Relaxed structures: LiInTe2

One point defect at a time was put into LiInTe2: In vacancy; Te vacancy. The perfect cell has 32 atoms. Its lattice was held, and the atoms relaxed.

A neutral In vacancy in LiInTe2 (I-42d), 32-atom cell, spin-polarized, relaxed in PBE (VASP):
{"group": "I-4", "cell": {"a": 9.228, "c": 25.611}, "sites": [["In", "2b", 0, 0, 0.5], ["In", "2c", 0, 0.5, 0.25], ["In", "2d", 0, 0.5, 0.75], ["In", "8g", 0.2416, 0.2559, 0.1229], ["Li", "4e", 0, 0, 0.2499], ["Li", "4f", 0, 0.5, 0.5032], ["Li", "8g", 0.2424, 0.7554, 0.1232], ["Te", "8g", 0.0017, 0.754, 0.0576], ["Te", "8g", 0.0018, 0.7537, 0.8131], ["Te", "8g", 0.0031, 0.7488, 0.5637], ["Te", "8g", 0.0083, 0.2471, 0.3129]]}

A neutral Te vacancy in LiInTe2 (I-42d), 32-atom cell, relaxed in PBE (VASP):
{"group": "C2", "cell": {"a": 13.05, "b": 13.05, "c": 14.372, "beta": 117.0}, "sites": [["In", "4c", 0.1241, 0.5669, 0.0879], ["In", "4c", 0.1891, 0.0594, 0.1246], ["In", "4c", 0.1903, 0.3091, 0.6263], ["In", "4c", 0.1936, 0.8194, 0.6295], ["Li", "4c", 0.0443, 0.0539, 0.3647], ["Li", "4c", 0.0648, 0.5683, 0.3793], ["Li", "4c", 0.0714, 0.8269, 0.8691], ["Li", "4c", 0.0777, 0.2792, 0.8518], ["Te", "2a", 0, 0.9321, 0], ["Te", "2b", 0, 0.1815, 0.5], ["Te", "2b", 0, 0.6964, 0.5], ["Te", "4c", 0.1088, 0.6958, 0.246], ["Te", "4c", 0.1175, 0.4366, 0.7471], ["Te", "4c", 0.1247, 0.1796, 0.254], ["Te", "4c", 0.1669, 0.9513, 0.7734], ["Te", "4c", 0.2388, 0.6879, 0.9931], ["Te", "4c", 0.2465, 0.9436, 0.4948]]}
